Relaxed structures: WSi2

One point defect at a time was put into WSi2: W vacancy; C interstitial. The perfect cell has 27 atoms. Its lattice was held, and the atoms relaxed.

A neutral C interstitial in WSi2 (I4/mmm), 27-atom cell, relaxed in LDA:
{"group": "Imm2", "cell": {"a": 9.556, "b": 9.556, "c": 7.772}, "sites": [["C", "2a", 0, 0, 0.1568], ["Si", "2b", 0, 0.5, 0.3404], ["Si", "2b", 0, 0.5, 0.6724], ["Si", "4c", 0.1708, 0, 0.836], ["Si", "4c", 0.1896, 0, 0.182], ["Si", "4d", 0, 0.1629, 0.3444], ["Si", "4d", 0, 0.1663, 0.6697], ["Si", "8e", 0.1645, 0.3314, 0.1718], ["Si", "8e", 0.1667, 0.3307, 0.842], ["W", "2b", 0, 0.5, 0.0061], ["W", "4c", 0.1694, 0, 0.5093], ["W", "4d", 0, 0.1709, 0.9946], ["W", "8e", 0.1675, 0.3346, 0.5067]]}
